Crystal record: Na2In3Sn2Pb (Pmmm)

Na2In3Sn2Pb was modelled from Na2In3Pb3 (Pmmm; itself made from NaPb3 by substitution) by replacing 66.7% of the Pb by Sn in an ordered pattern.

How was it computed?
The geometry is from PBE (VASP, 450 eV cutoff) under symmetry constraints. Values from the machine-learned potential PET-OMat-S follow a separate relaxation.

Computing times, on virtual CPUs of a shared server
Method | k-points | One run
PBE (VASP) | 8×8×4 | 4.1 min on 2 CPUs
PET-OMat-S | n/a | under 1 s on 1 CPU
One run is the wall time to compute the 8-atom cell from scratch, at fixed geometry with those k-points, plus any analysis of its bands, orbitals and charges, which differs between methods.

The density of states is a broadened average over interpolated bands, and can be 20% or more from the value at the Fermi level itself.

What does the calculation predict?
Method | Formation energy (eV/atom) | Volume per atom (Å³) | Bulk modulus (GPa) | Density of states within 0.4 eV of E_F (states/eV per atom)
PBE | −0.100 | 27.20 | n/a | 0.49
PET-OMat-S | −0.116 | 27.26 | 33 | n/a

It has no band gap in PBE.

What is known of its stability?
At 0 K, PET-OMat-S finds no imaginary vibration in a supercell of 32 atoms.

Where are the atoms?
Orthorhombic, Pmmm (No. 47), with a = 4.690 Å, b = 4.814 Å, c = 9.637 Å
Na 2q (0, 0, 0.247)
In 2t (1/2, 1/2, 0.246), 1e (0, 1/2, 0)
Sn 1b (1/2, 0, 0), 1g (0, 1/2, 1/2)
Pb 1d (1/2, 0, 1/2)